Relaxed structures: Ge2Sb2Te5

Biaxial strain was applied to Ge2Sb2Te5 in the (001) plane. Positive strain is tensile. Indices refer to the conventional cell of the ordered crystal (Cm). On the tetragonal axes of the simpler crystal in which Ge and Sb aren't told apart, (001) is of the type {110}. The atoms and the rest of the lattice relaxed, so that the only stress is the imposed one.

Ge2Sb2Te5 (Cm), +1% biaxial strain in the (001) plane, relaxed in PBEsol (GPAW):
{"group": "Cm", "cell": {"a": 13.375, "b": 6.04, "c": 9.47, "beta": 134.66}, "sites": [["Ge", "2a", 0.0856, 0, 0.8035], ["Ge", "2a", 0.4898, 0, 0.9963], ["Sb", "2a", 0.1832, 0.5, 0.5725], ["Sb", "2a", 0.3107, 0, 0.4167], ["Te", "2a", 0.0032, 0, 0.0004], ["Te", "2a", 0.1082, 0.5, 0.8091], ["Te", "2a", 0.2106, 0, 0.616], ["Te", "2a", 0.3107, 0.5, 0.4003], ["Te", "2a", 0.3979, 0, 0.1852]]}

Ge2Sb2Te5 (Cm), +2% biaxial strain in the (001) plane, relaxed in PBEsol (GPAW):
{"group": "Cm", "cell": {"a": 13.319, "b": 6.1, "c": 9.516, "beta": 134.37}, "sites": [["Ge", "2a", 0.2814, 0, 0.1955], ["Ge", "2a", 0.494, 0, 0.0043], ["Sb", "2a", 0.1116, 0, 0.4283], ["Sb", "2a", 0.3939, 0.5, 0.5834], ["Te", "2a", 0.0029, 0, 0.0005], ["Te", "2a", 0.094, 0.5, 0.3828], ["Te", "2a", 0.2123, 0, 0.8135], ["Te", "2a", 0.3004, 0.5, 0.1942], ["Te", "2a", 0.4096, 0, 0.5975]]}

Ge2Sb2Te5 (Cm), +3% biaxial strain in the (001) plane, relaxed in PBEsol (GPAW):
{"group": "Cm", "cell": {"a": 13.267, "b": 6.16, "c": 9.523, "beta": 133.84}, "sites": [["Ge", "2a", 0.2807, 0, 0.1948], ["Ge", "2a", 0.4945, 0, 0.0052], ["Sb", "2a", 0.1125, 0, 0.4291], ["Sb", "2a", 0.3938, 0.5, 0.5834], ["Te", "2a", 0.0031, 0, 0.0015], ["Te", "2a", 0.0934, 0.5, 0.3814], ["Te", "2a", 0.2117, 0, 0.8119], ["Te", "2a", 0.3016, 0.5, 0.1975], ["Te", "2a", 0.4086, 0, 0.5952]]}

Ge2Sb2Te5 (Cm), +3% biaxial strain in the (001) plane, other dimensions held, relaxed in PBEsol (GPAW):
{"group": "Cm", "cell": {"a": 13.436, "b": 6.16, "c": 9.558, "beta": 134.06}, "sites": [["Ge", "2a", 0.0819, 0, 0.7998], ["Ge", "2a", 0.4891, 0, 0.9949], ["Sb", "2a", 0.1811, 0.5, 0.5697], ["Sb", "2a", 0.3096, 0, 0.4151], ["Te", "2a", 0.0047, 0, 0.0011], ["Te", "2a", 0.1019, 0.5, 0.8], ["Te", "2a", 0.2159, 0, 0.6225], ["Te", "2a", 0.3132, 0.5, 0.4059], ["Te", "2a", 0.4026, 0, 0.1911]]}
